Relaxed structures: Ga6P5Sb

In Ga6P5Sb, one Ga atom in 18 (site 1 of 4) was replaced by Cd, In or Pb. All runs used one cell of 36 atoms, in which the atoms and the lattice relaxed.

Cd substituting for Ga (site 1 of 4) in Ga6P5Sb (Cm), 1 in 18, relaxed in r2SCAN:
36
Lattice="1.1363 -5.8898 6.5165 1.1308 5.8838 6.5119 -9.1295 0.0018 6.525" pbc="T T T"
Ga -0.042 -0.015 2.002
Ga -0.16 -0.009 4.463
Sb -4.561 0.004 5.324
P -1.141 -1.953 5.399
P -1.153 1.936 5.399
P -1.15 -1.946 7.617
P -1.137 1.95 7.627
P -4.529 0.114 7.799
Ga -2.296 -3.881 8.5
Cd -5.739 -2.001 8.531
Ga 1.113 -2.017 8.51
Ga -2.285 0.017 8.493
Ga -5.703 2.041 8.535
Ga 1.113 2.033 8.51
Ga -2.283 3.868 8.533
Ga -2.454 -0.026 10.947
Ga -2.19 -3.731 10.97
Ga 1.203 -2.161 10.966
Ga -5.62 2.143 11.008
Ga 1.243 2.152 10.985
Ga -2.19 3.719 10.999
Ga -5.585 -2.184 11.077
Sb -0.006 -0.002 11.843
Sb -6.834 -0.022 11.87
P -3.423 1.91 11.901
P -6.897 3.931 11.896
P -6.853 -3.944 11.974
P -3.415 -1.956 11.965
P -3.381 1.867 14.106
P -6.968 3.952 14.104
P -6.861 -3.958 14.194
P -3.41 -1.935 14.182
P -0.042 -0.002 14.341
P -6.883 0.011 14.369
Ga -4.579 0.007 15.041
Ga -4.762 0 17.509

Cd substituting for Ga (site 1 of 4) in Ga6P5Sb (Cm), 1 in 18, relaxed in PBEsol:
36
Lattice="1.1309 -5.8658 6.4992 1.1238 5.8567 6.4921 -9.098 0.0016 6.5096" pbc="T T T"
Ga -0.041 -0.015 1.997
Ga -0.163 -0.009 4.45
Sb -4.543 0.006 5.304
P -1.137 -1.945 5.385
P -1.15 1.926 5.386
P -1.149 -1.939 7.601
P -1.137 1.94 7.611
P -4.522 0.103 7.783
Ga -2.291 -3.865 8.478
Cd -5.723 -1.991 8.498
Ga 1.105 -2.008 8.485
Ga -2.279 0.014 8.468
Ga -5.688 2.029 8.512
Ga 1.104 2.02 8.486
Ga -2.281 3.85 8.51
Ga -2.18 -3.707 10.938
Ga 1.198 -2.159 10.934
Ga -2.454 -0.029 10.915
Ga -5.562 -2.186 11.03
Ga -5.6 2.137 10.979
Ga 1.241 2.146 10.952
Ga -2.183 3.696 10.968
Sb -6.807 -0.029 11.834
Sb -0.009 -0.003 11.806
P -6.829 -3.93 11.945
P -3.407 -1.948 11.934
P -3.415 1.899 11.873
P -6.875 3.913 11.868
P -3.403 -1.929 14.149
P -3.379 1.866 14.077
P -6.939 3.933 14.075
P -6.84 -3.943 14.162
P -6.863 0.01 14.333
P -0.048 -0.005 14.304
Ga -4.566 0.004 15
Ga -4.754 -0.004 17.46

Cd substituting for Ga (site 1 of 4) in Ga6P5Sb (Cm), 1 in 18, relaxed in r2SCAN+rVV10:
36
Lattice="1.1313 -5.8663 6.4974 1.1256 5.8598 6.4924 -9.0961 0.0016 6.507" pbc="T T T"
Ga -0.042 -0.015 1.998
Ga -0.161 -0.01 4.448
Sb -4.544 0.003 5.305
P -1.137 -1.945 5.382
P -1.149 1.927 5.383
P -1.147 -1.939 7.596
P -1.134 1.941 7.607
P -4.514 0.113 7.777
Ga -2.289 -3.864 8.477
Cd -5.721 -1.992 8.508
Ga 1.107 -2.008 8.485
Ga -2.277 0.015 8.469
Ga -5.685 2.032 8.512
Ga 1.107 2.024 8.486
Ga -2.276 3.852 8.51
Ga -2.182 -3.714 10.937
Ga 1.197 -2.155 10.932
Ga -2.447 -0.028 10.913
Ga -5.563 -2.179 11.043
Ga -5.599 2.135 10.975
Ga 1.24 2.145 10.95
Ga -2.182 3.702 10.965
Sb -6.808 -0.024 11.833
Sb -0.007 -0.001 11.806
P -6.828 -3.93 11.94
P -3.403 -1.949 11.931
P -3.411 1.901 11.866
P -6.872 3.915 11.86
P -3.4 -1.927 14.145
P -3.371 1.861 14.066
P -6.943 3.936 14.064
P -6.837 -3.943 14.156
P -6.86 0.011 14.329
P -0.044 -0.002 14.3
Ga -4.564 0.008 14.999
Ga -4.748 -0.001 17.456

Cd substituting for Ga (site 1 of 4) in Ga6P5Sb (Cm), 1 in 18, relaxed in HSE06:
36
Lattice="1.153 -5.9354 6.5518 1.1356 5.9175 6.5385 -9.0875 0.0062 6.5336" pbc="T T T"
Ga -0.037 -0.014 2.006
Ga -0.146 -0.014 4.487
Sb -4.52 0.01 5.346
P -1.116 -1.966 5.432
P -1.128 1.94 5.433
P -1.136 -1.962 7.64
P -1.129 1.956 7.649
P -4.521 0.113 7.808
Ga -2.27 -3.907 8.531
Ga 1.128 -2.037 8.546
Ga -2.27 0.005 8.522
Ga 1.131 2.038 8.547
Cd -5.697 -2.019 8.556
Ga -5.665 2.056 8.551
Ga -2.261 3.889 8.563
Ga -2.159 -3.755 11.018
Ga 1.219 -2.182 11.02
Ga -2.427 -0.034 10.995
Ga -5.584 2.15 11.044
Ga 1.263 2.16 11.04
Ga -2.169 3.741 11.048
Ga -5.537 -2.206 11.108
Sb -6.775 -0.029 11.922
Sb 0.029 -0.009 11.908
P -6.842 3.961 11.941
P -6.793 -3.979 12.029
P -3.364 -1.97 12.027
P -3.379 1.911 11.954
P -6.929 3.978 14.134
P -6.811 -3.986 14.236
P -3.371 -1.954 14.233
P -3.355 1.871 14.151
P -6.839 0.008 14.405
P -0.022 -0.011 14.391
Ga -4.529 -0.003 15.087
Ga -4.707 -0.004 17.572

In substituting for Ga (site 1 of 4) in Ga6P5Sb (Cm), 1 in 18, relaxed in r2SCAN:
36
Lattice="1.149 -5.9186 6.5162 1.1469 5.9179 6.5159 -9.0907 0.0014 6.4998" pbc="T T T"
Ga -0.037 0.002 2.007
Ga -0.159 -0.008 4.464
Sb -4.527 0.004 5.287
P -1.123 -1.958 5.388
P -1.127 1.95 5.387
P -1.127 -1.954 7.611
P -1.123 1.959 7.62
P -4.504 0.108 7.773
Ga -2.247 -3.896 8.5
Ga 1.134 -2.025 8.516
Ga -2.253 0.011 8.499
Ga 1.126 2.032 8.522
Ga -5.672 2.055 8.513
Ga -2.253 3.892 8.524
In -5.685 -2.02 8.553
Ga -2.159 -3.754 10.97
Ga 1.23 -2.167 10.973
Ga -2.42 -0.018 10.952
Ga -5.577 2.156 10.984
Ga 1.255 2.167 10.993
Ga -2.155 3.747 10.988
Ga -5.562 -2.169 11.131
Sb 0.028 0.001 11.835
P -6.81 -3.975 11.934
P -3.365 -1.959 11.938
Sb -6.804 0.006 11.859
P -3.38 1.933 11.871
P -6.83 3.961 11.861
P -3.335 1.867 14.088
P -6.915 3.971 14.079
P -6.81 -3.969 14.157
P -3.372 -1.949 14.162
P -0.004 0.002 14.334
P -6.833 0.012 14.351
Ga -4.536 -0.01 15.026
Ga -4.694 0.004 17.486

In substituting for Ga (site 1 of 4) in Ga6P5Sb (Cm), 1 in 18, relaxed in PBEsol:
36
Lattice="1.1459 -5.8988 6.4985 1.1441 5.8975 6.4977 -9.0564 0.001 6.48" pbc="T T T"
Ga -0.036 0.003 2
Ga -0.162 -0.008 4.449
Sb -4.508 0.004 5.265
P -1.117 -1.951 5.374
P -1.121 1.941 5.372
P -1.123 -1.948 7.595
P -1.119 1.951 7.603
P -4.489 0.105 7.753
Ga -2.24 -3.884 8.476
In -5.667 -2.012 8.528
Ga 1.129 -2.017 8.491
Ga -2.242 0.01 8.473
Ga -5.654 2.047 8.487
Ga 1.121 2.023 8.498
Ga -2.245 3.879 8.499
Ga -2.144 -3.736 10.938
Ga 1.232 -2.165 10.942
Ga -2.414 -0.019 10.918
Ga -5.55 2.154 10.952
Ga 1.258 2.165 10.961
Ga -2.14 3.728 10.956
Ga -5.535 -2.166 11.099
Sb -6.776 0.006 11.819
Sb 0.032 0.001 11.796
P -3.364 1.924 11.839
P -6.801 3.948 11.827
P -6.783 -3.965 11.901
P -3.346 -1.952 11.905
P -6.888 3.957 14.044
P -6.784 -3.956 14.122
P -3.358 -1.942 14.128
P -3.323 1.862 14.055
P -6.807 0.011 14.312
P -0.003 0.001 14.296
Ga -4.517 -0.01 14.981
Ga -4.677 0.003 17.434

In substituting for Ga (site 1 of 4) in Ga6P5Sb (Cm), 1 in 18, relaxed in r2SCAN+rVV10:
36
Lattice="1.1448 -5.8966 6.4973 1.1428 5.8957 6.4968 -9.0557 0.0012 6.4805" pbc="T T T"
Ga -0.036 0.002 2.002
Ga -0.159 -0.008 4.449
Sb -4.509 0.003 5.268
P -1.118 -1.951 5.372
P -1.122 1.941 5.371
P -1.123 -1.947 7.591
P -1.119 1.951 7.6
P -4.487 0.108 7.751
Ga -2.24 -3.881 8.477
In -5.665 -2.012 8.53
Ga 1.129 -2.017 8.491
Ga -2.243 0.01 8.474
Ga -5.652 2.047 8.489
Ga 1.122 2.024 8.498
Ga -2.245 3.877 8.5
Ga -2.149 -3.738 10.936
Ga 1.227 -2.161 10.939
Ga -2.412 -0.019 10.917
Ga -5.554 2.15 10.95
Ga 1.253 2.161 10.959
Ga -2.144 3.731 10.954
Ga -5.538 -2.162 11.099
Sb -6.777 0.006 11.822
Sb 0.029 0.001 11.798
P -3.366 1.925 11.835
P -6.803 3.946 11.825
P -6.784 -3.962 11.9
P -3.349 -1.952 11.904
P -3.323 1.86 14.048
P -6.89 3.957 14.039
P -6.784 -3.955 14.119
P -3.359 -1.941 14.124
P -6.807 0.012 14.311
P -0.004 0.002 14.294
Ga -4.518 -0.009 14.983
Ga -4.677 0.004 17.433

In substituting for Ga (site 1 of 4) in Ga6P5Sb (Cm), 1 in 18, relaxed in HSE06:
36
Lattice="1.1495 -5.9297 6.5341 1.1478 5.9289 6.5337 -9.1135 0.0011 6.5207" pbc="T T T"
Ga -0.036 0.002 2.007
Ga -0.16 -0.007 4.482
Sb -4.54 0.006 5.313
P -1.129 -1.962 5.412
P -1.132 1.955 5.41
P -1.131 -1.958 7.627
P -1.127 1.962 7.635
P -4.519 0.102 7.79
Ga -2.254 -3.904 8.519
Ga 1.136 -2.029 8.533
Ga -2.261 0.01 8.518
Ga 1.128 2.034 8.539
Ga -5.687 2.057 8.532
Ga -2.26 3.899 8.543
In -5.699 -2.025 8.571
Ga -2.169 -3.762 11.007
Ga 1.229 -2.168 11.01
Ga -2.428 -0.016 10.99
Ga -5.595 2.159 11.022
Ga 1.252 2.169 11.029
Ga -2.166 3.757 11.025
Ga -5.581 -2.17 11.161
Sb -6.824 0.006 11.902
Sb 0.024 0.001 11.877
P -3.393 1.938 11.915
P -6.849 3.968 11.907
P -6.831 -3.982 11.976
P -3.378 -1.963 11.977
P -3.348 1.873 14.125
P -6.929 3.977 14.118
P -6.828 -3.977 14.191
P -3.384 -1.954 14.194
P -6.852 0.01 14.383
P -0.007 0.001 14.364
Ga -4.55 -0.011 15.064
Ga -4.709 0.004 17.542

Pb substituting for Ga (site 1 of 4) in Ga6P5Sb (Cm), 1 in 18, relaxed in r2SCAN:
36
Lattice="1.1787 -5.9178 6.5496 1.173 5.9157 6.5486 -9.0879 0.0039 6.4935" pbc="T T T"
Ga -0.04 0.013 2.01
Ga -0.163 -0.015 4.463
Sb -4.526 -0.008 5.282
P -1.113 -1.961 5.403
P -1.116 1.946 5.399
P -1.086 -1.954 7.635
P -1.092 1.958 7.646
P -4.456 0.134 7.778
Ga -2.196 -3.891 8.535
Ga -2.206 0.006 8.528
Ga -5.658 2.061 8.53
Ga 1.167 -2.025 8.555
Ga 1.148 2.02 8.563
Ga -2.211 3.89 8.561
Pb -5.694 -2.037 8.662
Ga -2.116 -3.769 11
Ga 1.258 -2.17 11.003
Ga -2.38 -0.005 10.977
Ga -5.539 2.172 10.989
Ga 1.294 2.173 11.026
Ga -2.107 3.742 11.012
Ga -5.518 -2.142 11.367
P -6.824 3.965 11.848
Sb -6.804 0.047 11.883
Sb 0.072 0.003 11.88
P -3.35 1.941 11.9
P -6.801 -3.99 11.958
P -3.288 -1.956 11.988
P -3.246 1.821 14.117
P -6.945 3.973 14.061
P -6.763 -3.965 14.193
P -3.302 -1.951 14.225
P -6.788 0.011 14.389
P 0.054 0 14.393
Ga -4.489 -0.021 15.07
Ga -4.636 0.007 17.523

Pb substituting for Ga (site 1 of 4) in Ga6P5Sb (Cm), 1 in 18, relaxed in PBEsol:
36
Lattice="1.1761 -5.8985 6.5312 1.1705 5.8957 6.5296 -9.0479 0.0034 6.4713" pbc="T T T"
Ga -0.036 0.013 2.002
Ga -0.17 -0.017 4.445
Sb -4.504 -0.011 5.256
P -1.107 -1.955 5.389
P -1.109 1.937 5.385
P -1.079 -1.948 7.618
P -1.085 1.95 7.626
P -4.439 0.13 7.753
Ga -2.185 -3.879 8.509
Ga 1.164 -2.018 8.528
Ga -2.193 0.004 8.501
Ga 1.146 2.01 8.538
Ga -5.637 2.052 8.499
Ga -2.2 3.877 8.532
Pb -5.669 -2.028 8.649
Ga -2.371 -0.003 10.941
Ga -2.098 -3.752 10.965
Ga 1.261 -2.17 10.971
Ga -5.505 2.172 10.95
Ga 1.297 2.174 10.99
Ga -2.09 3.721 10.976
Ga -5.491 -2.137 11.347
Sb 0.078 0.004 11.838
Sb -6.776 0.054 11.838
P -6.789 3.953 11.812
P -6.772 -3.983 11.921
P -3.333 1.935 11.867
P -3.262 -1.948 11.953
P -6.904 3.957 14.025
P -3.231 1.819 14.083
P -6.731 -3.952 14.153
P -3.282 -1.946 14.185
P -6.756 0.009 14.345
P 0.058 -0.002 14.351
Ga -4.466 -0.023 15.02
Ga -4.614 0.005 17.465

Pb substituting for Ga (site 1 of 4) in Ga6P5Sb (Cm), 1 in 18, relaxed in r2SCAN+rVV10:
36
Lattice="1.1745 -5.8947 6.5302 1.168 5.8929 6.5298 -9.0476 0.0047 6.4737" pbc="T T T"
Ga -0.037 0.013 2.005
Ga -0.164 -0.015 4.447
Sb -4.506 -0.01 5.263
P -1.108 -1.953 5.387
P -1.111 1.938 5.383
P -1.081 -1.946 7.614
P -1.087 1.95 7.625
P -4.439 0.131 7.755
Ga -2.187 -3.875 8.512
Ga 1.162 -2.017 8.53
Ga -2.195 0.005 8.504
Ga 1.144 2.012 8.54
Ga -5.635 2.051 8.505
Ga -2.201 3.875 8.536
Pb -5.67 -2.029 8.645
Ga -2.37 -0.003 10.942
Ga -2.104 -3.752 10.966
Ga 1.255 -2.163 10.97
Ga -5.512 2.166 10.953
Ga 1.291 2.168 10.991
Ga -2.096 3.726 10.977
Ga -5.493 -2.133 11.337
Sb 0.073 0.005 11.842
Sb -6.774 0.051 11.845
P -6.791 3.952 11.812
P -6.771 -3.975 11.922
P -3.336 1.935 11.864
P -3.269 -1.947 11.953
P -6.91 3.959 14.021
P -3.233 1.818 14.078
P -6.732 -3.948 14.152
P -3.286 -1.944 14.185
P -6.758 0.012 14.348
P 0.054 0.001 14.351
Ga -4.468 -0.02 15.025
Ga -4.615 0.008 17.468
